Relaxed structures: Hf2ZrSe3Te3

Biaxial strain was applied to Hf2ZrSe3Te3 in the (0001) plane. Positive strain is tensile. The atoms and the rest of the lattice relaxed, so that the only stress is the imposed one.

Hf2ZrSe3Te3 (P3m1), -1% biaxial strain in the (0001) plane, relaxed in PBE+D3(BJ):
{"group": "P3m1", "cell": {"a": 3.762, "c": 19.196}, "sites": [["Hf", "1a", 0, 0, 0.6605], ["Hf", "1a", 0, 0, 0.9944], ["Se", "1b", "1/3", "2/3", 0.2456], ["Se", "1b", "1/3", "2/3", 0.581], ["Se", "1b", "1/3", "2/3", 0.9148], ["Te", "1c", "2/3", "1/3", 0.0927], ["Te", "1c", "2/3", "1/3", 0.426], ["Te", "1c", "2/3", "1/3", 0.7588], ["Zr", "1a", 0, 0, 0.3261]]}

Hf2ZrSe3Te3 (P3m1), -0.5% biaxial strain in the (0001) plane, relaxed in PBE+D3(BJ):
{"group": "P3m1", "cell": {"a": 3.781, "c": 19.156}, "sites": [["Hf", "1a", 0, 0, 0.6605], ["Hf", "1a", 0, 0, 0.9944], ["Se", "1b", "1/3", "2/3", 0.2459], ["Se", "1b", "1/3", "2/3", 0.5813], ["Se", "1b", "1/3", "2/3", 0.9151], ["Te", "1c", "2/3", "1/3", 0.0924], ["Te", "1c", "2/3", "1/3", 0.4257], ["Te", "1c", "2/3", "1/3", 0.7585], ["Zr", "1a", 0, 0, 0.3261]]}

Hf2ZrSe3Te3 (P3m1), +0.5% biaxial strain in the (0001) plane, relaxed in PBE+D3(BJ):
{"group": "P3m1", "cell": {"a": 3.819, "c": 19.08}, "sites": [["Hf", "1a", 0, 0, 0.6604], ["Hf", "1a", 0, 0, 0.9943], ["Se", "1b", "1/3", "2/3", 0.2467], ["Se", "1b", "1/3", "2/3", 0.5819], ["Se", "1b", "1/3", "2/3", 0.9157], ["Te", "1c", "2/3", "1/3", 0.0918], ["Te", "1c", "2/3", "1/3", 0.4252], ["Te", "1c", "2/3", "1/3", 0.758], ["Zr", "1a", 0, 0, 0.3261]]}

Hf2ZrSe3Te3 (P3m1), +1% biaxial strain in the (0001) plane, relaxed in PBE+D3(BJ):
{"group": "P3m1", "cell": {"a": 3.838, "c": 19.038}, "sites": [["Hf", "1a", 0, 0, 0.6603], ["Hf", "1a", 0, 0, 0.9942], ["Se", "1b", "1/3", "2/3", 0.247], ["Se", "1b", "1/3", "2/3", 0.5822], ["Se", "1b", "1/3", "2/3", 0.916], ["Te", "1c", "2/3", "1/3", 0.0916], ["Te", "1c", "2/3", "1/3", 0.425], ["Te", "1c", "2/3", "1/3", 0.7578], ["Zr", "1a", 0, 0, 0.326]]}

Hf2ZrSe3Te3 (P3m1), +1% biaxial strain in the (0001) plane, other dimensions held, relaxed in PBE+D3(BJ):
{"group": "P3m1", "cell": {"a": 3.838, "c": 19.119}, "sites": [["Hf", "1a", 0, 0, 0.6603], ["Hf", "1a", 0, 0, 0.9943], ["Se", "1b", "1/3", "2/3", 0.2472], ["Se", "1b", "1/3", "2/3", 0.5825], ["Se", "1b", "1/3", "2/3", 0.9163], ["Te", "1c", "2/3", "1/3", 0.0913], ["Te", "1c", "2/3", "1/3", 0.4246], ["Te", "1c", "2/3", "1/3", 0.7574], ["Zr", "1a", 0, 0, 0.326]]}
